Relaxed structures: Nb3W4Mo

In Nb3W4Mo, every W atom was replaced by Ti, Ru or Ta. Each began in the structure of Nb3W4Mo, and the atoms and the lattice relaxed within its symmetry.

Nb3W4Mo (P4/mmm), relaxed in optB88-vdW (VASP):
{"group": "P4/mmm", "cell": {"a": 3.22, "c": 12.916}, "sites": [["Mo", "1b", 0, 0, 0.5], ["Nb", "1a", 0, 0, 0], ["Nb", "2g", 0, 0, 0.252], ["W", "2h", 0.5, 0.5, 0.1267], ["W", "2h", 0.5, 0.5, 0.3795]]}

Nb3W4Mo (P4/mmm), relaxed in r2SCAN+SOC (our DFT code):
{"group": "P4/mmm", "cell": {"a": 3.207, "c": 12.875}, "sites": [["Mo", "1b", 0, 0, 0.5], ["Nb", "1a", 0, 0, 0], ["Nb", "2g", 0, 0, 0.2518], ["W", "2h", 0.5, 0.5, 0.1267], ["W", "2h", 0.5, 0.5, 0.3794]]}

Nb3Ti4Mo (P4/mmm), unstable to distortion according to a learned potential, relaxed in PBEsol (our DFT code):
{"group": "P4/mmm", "cell": {"a": 3.171, "c": 13.078}, "sites": [["Mo", "1b", 0, 0, 0.5], ["Nb", "1a", 0, 0, 0], ["Nb", "2g", 0, 0, 0.2529], ["Ti", "2h", 0.5, 0.5, 0.1268], ["Ti", "2h", 0.5, 0.5, 0.3857]]}

Nb3Ti4Mo (P4/mmm), unstable to distortion according to a learned potential, relaxed in optB88-vdW (VASP):
{"group": "P4/mmm", "cell": {"a": 3.202, "c": 13.231}, "sites": [["Mo", "1b", 0, 0, 0.5], ["Nb", "1a", 0, 0, 0], ["Nb", "2g", 0, 0, 0.2529], ["Ti", "2h", 0.5, 0.5, 0.1269], ["Ti", "2h", 0.5, 0.5, 0.3861]]}

Nb3Ti4Mo (P4/mmm), unstable to distortion according to a learned potential, relaxed in r2SCAN+SOC (our DFT code):
{"group": "P4/mmm", "cell": {"a": 3.185, "c": 13.412}, "sites": [["Mo", "1b", 0, 0, 0.5], ["Nb", "1a", 0, 0, 0], ["Nb", "2g", 0, 0, 0.2534], ["Ti", "2h", 0.5, 0.5, 0.1258], ["Ti", "2h", 0.5, 0.5, 0.3881]]}

Nb3Ru4Mo (P4/mmm), unstable to distortion according to a learned potential, relaxed in PBEsol (our DFT code):
{"group": "P4/mmm", "cell": {"a": 3.225, "c": 11.737}, "sites": [["Mo", "1b", 0, 0, 0.5], ["Nb", "1a", 0, 0, 0], ["Nb", "2g", 0, 0, 0.2602], ["Ru", "2h", 0.5, 0.5, 0.1279], ["Ru", "2h", 0.5, 0.5, 0.381]]}

Nb3Ru4Mo (P4/mmm), unstable to distortion according to a learned potential, relaxed in optB88-vdW (VASP):
{"group": "P4/mmm", "cell": {"a": 3.272, "c": 11.835}, "sites": [["Mo", "1b", 0, 0, 0.5], ["Nb", "1a", 0, 0, 0], ["Nb", "2g", 0, 0, 0.2607], ["Ru", "2h", 0.5, 0.5, 0.1277], ["Ru", "2h", 0.5, 0.5, 0.3817]]}

Nb3Ru4Mo (P4/mmm), unstable to distortion according to a learned potential, relaxed in r2SCAN+SOC (our DFT code):
{"group": "P4/mmm", "cell": {"a": 3.248, "c": 11.798}, "sites": [["Mo", "1b", 0, 0, 0.5], ["Nb", "1a", 0, 0, 0], ["Nb", "2g", 0, 0, 0.2625], ["Ru", "2h", 0.5, 0.5, 0.1278], ["Ru", "2h", 0.5, 0.5, 0.3811]]}

Nb3Ta4Mo (P4/mmm), relaxed in PBEsol (our DFT code):
{"group": "P4/mmm", "cell": {"a": 3.247, "c": 13.085}, "sites": [["Mo", "1b", 0, 0, 0.5], ["Nb", "1a", 0, 0, 0], ["Nb", "2g", 0, 0, 0.2518], ["Ta", "2h", 0.5, 0.5, 0.1268], ["Ta", "2h", 0.5, 0.5, 0.3808]]}

Nb3Ta4Mo (P4/mmm), relaxed in optB88-vdW (VASP):
{"group": "P4/mmm", "cell": {"a": 3.283, "c": 13.242}, "sites": [["Mo", "1b", 0, 0, 0.5], ["Nb", "1a", 0, 0, 0], ["Nb", "2g", 0, 0, 0.2519], ["Ta", "2h", 0.5, 0.5, 0.127], ["Ta", "2h", 0.5, 0.5, 0.3812]]}

Nb3Ta4Mo (P4/mmm), relaxed in r2SCAN+SOC (our DFT code):
{"group": "P4/mmm", "cell": {"a": 3.272, "c": 13.203}, "sites": [["Mo", "1b", 0, 0, 0.5], ["Nb", "1a", 0, 0, 0], ["Nb", "2g", 0, 0, 0.2519], ["Ta", "2h", 0.5, 0.5, 0.1269], ["Ta", "2h", 0.5, 0.5, 0.3815]]}

Nb3Ru4Mo (P4/mmm), held on the lattice of Nb3W4Mo, relaxed in r2SCAN (our DFT code):
{"group": "P4/mmm", "cell": {"a": 3.208, "c": 12.86}, "sites": [["Mo", "1b", 0, 0, 0.5], ["Nb", "1a", 0, 0, 0], ["Nb", "2g", 0, 0, 0.258], ["Ru", "2h", 0.5, 0.5, 0.1435], ["Ru", "2h", 0.5, 0.5, 0.3868]]}

Nb3Ru4Mo (P4/mmm), held on the lattice of Nb3W4Mo, relaxed in PBEsol (our DFT code):
{"group": "P4/mmm", "cell": {"a": 3.187, "c": 12.783}, "sites": [["Mo", "1b", 0, 0, 0.5], ["Nb", "1a", 0, 0, 0], ["Nb", "2g", 0, 0, 0.257], ["Ru", "2h", 0.5, 0.5, 0.1399], ["Ru", "2h", 0.5, 0.5, 0.386]]}

Nb3Ru4Mo (P4/mmm), held on the lattice of Nb3W4Mo, relaxed in optB88-vdW (VASP):
{"group": "P4/mmm", "cell": {"a": 3.22, "c": 12.916}, "sites": [["Mo", "1b", 0, 0, 0.5], ["Nb", "1a", 0, 0, 0], ["Nb", "2g", 0, 0, 0.2569], ["Ru", "2h", 0.5, 0.5, 0.1393], ["Ru", "2h", 0.5, 0.5, 0.389]]}

Nb3Ru4Mo (P4/mmm), held on the lattice of Nb3W4Mo, relaxed in r2SCAN+SOC (our DFT code):
{"group": "P4/mmm", "cell": {"a": 3.207, "c": 12.876}, "sites": [["Mo", "1b", 0, 0, 0.5], ["Nb", "1a", 0, 0, 0], ["Nb", "2g", 0, 0, 0.2579], ["Ru", "2h", 0.5, 0.5, 0.1437], ["Ru", "2h", 0.5, 0.5, 0.3862]]}
